Relaxed structures: Sr8BiSb5

One point defect at a time was put into Sr8BiSb5: Sb-on-Sr antisite (site 1 of 2); Sr vacancy (site 2 of 2); Sb vacancy (site 2 of 2). The perfect cell has 28 atoms. Its lattice was held, and the atoms relaxed.

A neutral Sb-on-Sr antisite (site 1 of 2) in Sr8BiSb5 (I-4), 28-atom cell, relaxed in r2SCAN:
28
Lattice="0 0 -10.0121 -10.0358 0 0 0 10.0358 0" pbc="T T T"
Sr -0.747 6.818 -9.571
Sr -9.291 3.279 -9.482
Sb -2.488 3.939 -8.876
Sb -7.571 6.401 -8.754
Sr -5.685 3.309 -8.067
Sr -4.332 6.832 -8.084
Sb -5.008 0.03 -7.358
Sr -8.571 9.47 -6.99
Sb -2.257 0.222 -6.529
Sb -8.537 2.657 -6.271
Sb -1.449 7.502 -6.29
Sr -1.686 3.911 -5.69
Sr -8.215 5.854 -5.544
Bi -4.929 4.98 -5.052
Sr -5.707 1.757 -4.447
Sr -4.394 8.196 -4.386
Sb -2.455 1.085 -3.78
Sb -7.579 8.815 -3.812
Sr -9.206 1.803 -3.092
Sr -0.737 8.203 -3.07
Sb -10.033 4.987 -2.607
Sr -3.207 4.384 -2.032
Sr -6.846 5.735 -1.93
Sb -6.169 2.522 -1.241
Sb -3.731 7.626 -1.228
Sr -6.68 9.328 -0.597
Bi -9.909 0.019 -0.163
Sr -3.115 0.799 -0.22

A neutral Sb-on-Sr antisite (site 1 of 2) in Sr8BiSb5 (I-4), 28-atom cell, relaxed in PBEsol:
28
Lattice="0 0 -9.8747 -9.8947 0 0 0 9.8947 0" pbc="T T T"
Sr -0.739 6.711 -9.435
Sr -9.162 3.233 -9.349
Sb -2.463 3.865 -8.74
Sb -7.463 6.299 -8.631
Sr -5.616 3.259 -7.956
Sr -4.264 6.739 -7.968
Sb -4.951 0.03 -7.279
Sr -8.419 9.32 -6.885
Sb -2.173 0.276 -6.502
Sb -8.432 2.609 -6.176
Sb -1.408 7.389 -6.205
Sr -1.662 3.889 -5.594
Sr -8.119 5.772 -5.461
Bi -4.871 4.915 -4.981
Sr -5.625 1.725 -4.391
Sr -4.31 8.101 -4.348
Sb -2.42 1.088 -3.715
Sb -7.464 8.688 -3.745
Sr -9.081 1.773 -3.042
Sr -0.73 8.091 -3.03
Sb -9.891 4.918 -2.557
Sr -3.166 4.296 -2.006
Sr -6.736 5.667 -1.913
Sb -6.099 2.485 -1.227
Sb -3.68 7.504 -1.219
Sr -6.59 9.192 -0.567
Sr -3.095 0.785 -0.252
Bi -9.791 0.011 -0.136

A neutral Sr vacancy (site 2 of 2) in Sr8BiSb5 (I-4), 28-atom cell, relaxed in r2SCAN:
27
Lattice="0 0 -10.0121 -10.0358 0 0 0 10.0358 0" pbc="T T T"
Sr -9.354 3.298 -9.504
Sr -0.693 6.773 -9.516
Sb -7.496 6.403 -8.719
Sb -2.503 3.889 -8.593
Sr -5.751 3.2 -8.07
Sr -4.253 6.838 -8.036
Sr -1.935 0.735 -7.277
Sb -5.129 10.014 -7.325
Sr -8.326 9.327 -6.958
Sb -8.824 2.537 -6.32
Sb -1.286 7.55 -6.321
Sr -8.297 5.76 -5.527
Sr -1.775 4.29 -5.412
Bi -5.045 4.995 -4.901
Sr -4.272 8.25 -4.47
Sr -5.79 1.738 -4.446
Sb -2.524 1.089 -3.788
Sb -7.503 8.831 -3.664
Sr -9.335 1.797 -3.134
Sr -0.731 8.208 -3.113
Sb -0.05 4.986 -2.463
Sr -6.838 5.882 -1.911
Sr -3.227 3.815 -1.771
Sb -6.5 2.651 -1.285
Sb -3.548 7.395 -1.302
Sr -6.183 9.505 -0.552
Bi -0.017 0.004 -0.267

A neutral Sr vacancy (site 2 of 2) in Sr8BiSb5 (I-4), 28-atom cell, relaxed in PBEsol:
27
Lattice="0 0 -9.8747 -9.8947 0 0 0 9.8947 0" pbc="T T T"
Sr -9.212 3.259 -9.372
Sr -0.68 6.677 -9.376
Sb -7.387 6.29 -8.582
Sb -2.458 3.849 -8.466
Sr -5.675 3.163 -7.962
Sr -4.194 6.737 -7.929
Sr -1.907 0.727 -7.205
Sb -5.064 9.867 -7.229
Sr -8.224 9.196 -6.881
Sb -8.699 2.511 -6.231
Sb -1.283 7.444 -6.223
Sr -8.198 5.695 -5.429
Sr -1.752 4.216 -5.319
Bi -4.985 4.92 -4.834
Sr -5.714 1.707 -4.402
Sr -4.219 8.133 -4.415
Sb -2.489 1.069 -3.771
Sb -7.407 8.718 -3.617
Sr -9.206 1.774 -3.09
Sr -0.733 8.109 -3.054
Sb -0.054 4.925 -2.414
Sr -6.733 5.821 -1.88
Sr -3.184 3.738 -1.742
Sb -6.415 2.626 -1.292
Sb -3.502 7.25 -1.296
Sr -6.09 9.379 -0.547
Bi -9.831 9.89 -0.241

A neutral Sb vacancy (site 2 of 2) in Sr8BiSb5 (I-4), 28-atom cell, relaxed in r2SCAN:
27
Lattice="0 0 -10.0121 -10.0358 0 0 0 10.0358 0" pbc="T T T"
Sr -9.348 3.271 -9.463
Sr -0.705 6.849 -9.372
Sb -7.522 6.273 -8.751
Sb -2.52 3.892 -8.739
Sr -4.304 6.886 -8.168
Sr -5.732 3.236 -8.072
Sb -4.961 0.042 -7.393
Sr -1.732 0.835 -7.12
Sr -8.248 9.291 -6.949
Sb -8.918 2.462 -6.194
Sb -1.285 7.749 -6.18
Sr -1.659 4.553 -5.631
Sr -8.147 5.675 -5.549
Bi -4.911 4.762 -4.977
Sr -5.934 1.63 -4.571
Sr -4.39 8.005 -4.567
Sb -7.519 8.644 -3.755
Sr -9.131 1.71 -2.966
Sr -0.616 7.991 -2.974
Sb -0.086 4.806 -2.512
Sr -6.927 5.678 -1.937
Sr -3.3 4.552 -1.844
Sb -6.14 2.469 -1.342
Sb -3.725 7.758 -1.35
Sr -6.785 9.292 -0.564
Sr -3.335 0.839 -0.353
Bi -0.072 0.045 -0.136

A neutral Sb vacancy (site 2 of 2) in Sr8BiSb5 (I-4), 28-atom cell, relaxed in PBEsol:
27
Lattice="0 0 -9.8747 -9.8947 0 0 0 9.8947 0" pbc="T T T"
Sr -9.2 3.222 -9.346
Sr -0.702 6.734 -9.255
Sb -2.482 3.823 -8.62
Sb -7.417 6.186 -8.63
Sr -5.662 3.185 -7.952
Sr -4.239 6.773 -8.046
Sb -4.897 0.031 -7.308
Sr -1.719 0.833 -7
Sr -8.138 9.165 -6.863
Sb -8.769 2.439 -6.119
Sb -1.265 7.635 -6.102
Sr -1.631 4.476 -5.548
Sr -8.046 5.612 -5.468
Bi -4.849 4.706 -4.912
Sr -5.829 1.602 -4.494
Sr -4.321 7.909 -4.508
Sb -7.416 8.535 -3.701
Sr -9.021 1.678 -2.94
Sr -0.619 7.89 -2.929
Sb -0.08 4.744 -2.479
Sr -6.818 5.614 -1.915
Sr -3.259 4.473 -1.827
Sb -6.075 2.444 -1.314
Sb -3.675 7.64 -1.327
Sr -6.68 9.165 -0.542
Sr -3.281 0.833 -0.366
Bi -0.064 0.033 -0.113
